HfZr2Ti2N5 (R-3m)

The starting structure is that of ZrN (Fm-3m), with 1/5 of the Zr replaced by Hf and 2/5 of the Zr replaced by Ti in one ordered arrangement.

We optimised the atoms and lattice with plane-wave PBEsol in Quantum ESPRESSO, keeping the symmetry. For comparison we relaxed it with the machine-learned potential SevenNet-l3i5.

Computing times, on virtual CPUs of a shared server
Method | k-points | One run
PBEsol (Quantum ESPRESSO) | 12×12×12 | 4.1 min on 16 CPUs
r2SCAN (VASP) | 12×12×12 | not given
SevenNet-l3i5 | n/a | 1 s on 1 CPU
One run is the wall time to compute the 10-atom cell from scratch, at fixed geometry with those k-points, plus any analysis of its bands, orbitals and charges, which differs between methods.

The density of states is a broadened average over interpolated bands, and can be 20% or more from the value at the Fermi level itself. The k-mesh alone can make changes of about 3% in the density of states, so its trend here is hardly resolved.

Trigonal, R-3m (No. 166, hexagonal axes), with a = 3.128 Å, c = 38.018 Å
N 6c (0, 0, 0.0960), 3b (0, 0, 1/2), 6c (0, 0, 0.2997)
Ti 6c (0, 0, 0.3993)
Zr 6c (0, 0, 0.2023)
Hf 3a (0, 0, 0)

Property | Method and value
Formation energy (eV/atom) | PBEsol gives −1.929, SevenNet-l3i5 gives −1.717
Volume per atom (Å³) | PBEsol gives 10.74, SevenNet-l3i5 gives 11.18
Bulk modulus (GPa) | SevenNet-l3i5 gives 243
Density of states at E_F (states/eV per atom) | PBEsol gives 0.37

It has no band gap in PBEsol, and the states at the Fermi level are mainly Ti d and Zr d.

At 0 K, SevenNet-l3i5 finds no imaginary vibration in a supercell of 40 atoms.